Relaxed structures: La2GaAl7

The amount of Tl in La2GaAl7 was varied, by putting it in place of one Al atom (site 3 of 5) in cells of 50, 20 and 10 atoms. In each cell the atoms and the lattice relaxed.

La2GaAl7 (P-4m2), relaxed in AM05 (Quantum ESPRESSO):
{"group": "P-4m2", "cell": {"a": 4.309, "c": 11.076}, "sites": [["Al", "1b", 0.5, 0.5, 0], ["Al", "1c", 0.5, 0.5, 0.5], ["Al", "1d", 0, 0, 0.5], ["Al", "2g", 0, 0.5, 0.6375], ["Al", "2g", 0, 0.5, 0.8667], ["Ga", "1a", 0, 0, 0], ["La", "2g", 0, 0.5, 0.2483]]}

La2GaAl7 (P-4m2), relaxed in MS-PBEl (VASP):
{"group": "P-4m2", "cell": {"a": 4.388, "c": 11.054}, "sites": [["Al", "1b", 0.5, 0.5, 0], ["Al", "1c", 0.5, 0.5, 0.5], ["Al", "1d", 0, 0, 0.5], ["Al", "2g", 0, 0.5, 0.6361], ["Al", "2g", 0, 0.5, 0.8678], ["Ga", "1a", 0, 0, 0], ["La", "2g", 0, 0.5, 0.2483]]}

La2GaAl7 (P-4m2), relaxed in HSE06 (VASP):
{"group": "P-4m2", "cell": {"a": 4.36, "c": 11.083}, "sites": [["Al", "1b", 0.5, 0.5, 0], ["Al", "1c", 0.5, 0.5, 0.5], ["Al", "1d", 0, 0, 0.5], ["Al", "2g", 0, 0.5, 0.6361], ["Al", "2g", 0, 0.5, 0.8668], ["Ga", "1a", 0, 0, 0], ["La", "2g", 0, 0.5, 0.2491]]}

Tl substituting for Al (site 3 of 5) in La2GaAl7 (P-4m2), 2.86% Tl, relaxed in PBEsol (VASP):
{"group": "P-4", "cell": {"a": 9.73, "c": 11.026}, "sites": [["Al", "1c", 0.5, 0.5, 0], ["Al", "1d", 0.5, 0.5, 0.5], ["Al", "2g", 0, 0.5, 0.6414], ["Al", "2g", 0, 0.5, 0.8711], ["Al", "4h", 0.0988, 0.703, 0.0003], ["Al", "4h", 0.0995, 0.1982, 0.1349], ["Al", "4h", 0.1028, 0.6914, 0.5001], ["Al", "4h", 0.105, 0.2095, 0.3645], ["Al", "4h", 0.202, 0.405, 0.5035], ["Al", "4h", 0.2989, 0.5994, 0.1305], ["Al", "4h", 0.3019, 0.599, 0.3609], ["Ga", "1a", 0, 0, 0], ["Ga", "4h", 0.1994, 0.3971, 0.0012], ["La", "2g", 0, 0.5, 0.2478], ["La", "4h", 0.1013, 0.2017, 0.7524], ["La", "4h", 0.3001, 0.5992, 0.7533], ["Tl", "1b", 0, 0, 0.5]]}

Tl substituting for Al (site 3 of 5) in La2GaAl7 (P-4m2), 2.86% Tl, relaxed in r2SCAN (GPAW):
{"group": "P-4", "cell": {"a": 9.852, "c": 11.017}, "sites": [["Al", "1c", 0.5, 0.5, 0], ["Al", "1d", 0.5, 0.5, 0.5], ["Al", "2g", 0, 0.5, 0.6398], ["Al", "2g", 0, 0.5, 0.8718], ["Al", "4h", 0.0991, 0.7026, 0.0002], ["Al", "4h", 0.0995, 0.1985, 0.1338], ["Al", "4h", 0.1029, 0.691, 0.5003], ["Al", "4h", 0.1049, 0.2094, 0.3659], ["Al", "4h", 0.2016, 0.4057, 0.5027], ["Al", "4h", 0.2992, 0.5995, 0.1299], ["Al", "4h", 0.3023, 0.5999, 0.3627], ["Ga", "1a", 0, 0, 0], ["Ga", "4h", 0.1995, 0.3975, 0.0011], ["La", "2g", 0, 0.5, 0.2478], ["La", "4h", 0.1014, 0.2022, 0.7522], ["La", "4h", 0.3001, 0.5993, 0.7528], ["Tl", "1b", 0, 0, 0.5]]}

Tl substituting for Al (site 3 of 5) in La2GaAl7 (P-4m2), 7.14% Tl, relaxed in PBEsol (VASP):
{"group": "I-42m", "cell": {"a": 6.177, "c": 22.126}, "sites": [["Al", "2b", 0, 0, 0.5], ["Al", "4c", 0, 0.5, 0], ["Al", "4d", 0, 0.5, 0.25], ["Al", "8i", 0.2408, 0.2408, 0.5705], ["Al", "8i", 0.2494, 0.2494, 0.1849], ["Ga", "4e", 0, 0, 0.2499], ["La", "8i", 0.248, 0.248, 0.3722], ["Tl", "2a", 0, 0, 0]]}

Tl substituting for Al (site 3 of 5) in La2GaAl7 (P-4m2), 14.3% Tl, relaxed in PBEsol (VASP):
10
Lattice="4.444 0 0 0 4.444 0 0 0 10.9347" pbc="T T T"
Ga 0 0 0
Al 2.222 2.222 0
Al 2.222 0 1.381
La 0 2.222 2.642
Al 2.222 0 3.899
Tl 0 0 5.467
Al 2.222 2.222 5.467
Al 0 2.222 7.035
La 2.222 0 8.293
Al 0 2.222 9.554

Tl substituting for Al (site 3 of 5) in La2GaAl7 (P-4m2), 14.3% Tl, relaxed in AM05 (Quantum ESPRESSO):
10
Lattice="4.4375 0 0 0 4.4375 0 0 0 10.9365" pbc="T T T"
Ga 0 0 0
Al 2.219 2.219 0
Al 2.219 0 1.381
La 0 2.219 2.64
Al 2.219 0 3.897
Tl 0 0 5.468
Al 2.219 2.219 5.468
Al 0 2.219 7.04
La 2.219 0 8.296
Al 0 2.219 9.556

Tl substituting for Al (site 3 of 5) in La2GaAl7 (P-4m2), 14.3% Tl, relaxed in MS-PBEl (VASP):
10
Lattice="4.5032 0 0 0 4.5032 0 0 0 10.9369" pbc="T T T"
Ga 0 0 0
Al 2.252 2.252 0
Al 2.252 0 1.379
La 0 2.252 2.64
Al 2.252 0 3.918
Tl 0 0 5.468
Al 2.252 2.252 5.468
Al 0 2.252 7.019
La 2.252 0 8.297
Al 0 2.252 9.558

Tl substituting for Al (site 3 of 5) in La2GaAl7 (P-4m2), 14.3% Tl, relaxed in HSE06 (VASP):
10
Lattice="4.4638 0 0 0 4.4638 0 0 0 11.0631" pbc="T T T"
Ga 0 0 0
Al 2.232 2.232 0
Al 2.232 0 1.401
La 0 2.232 2.662
Al 2.232 0 3.94
Tl 0 0 5.532
Al 2.232 2.232 5.532
Al 0 2.232 7.123
La 2.232 0 8.401
Al 0 2.232 9.662
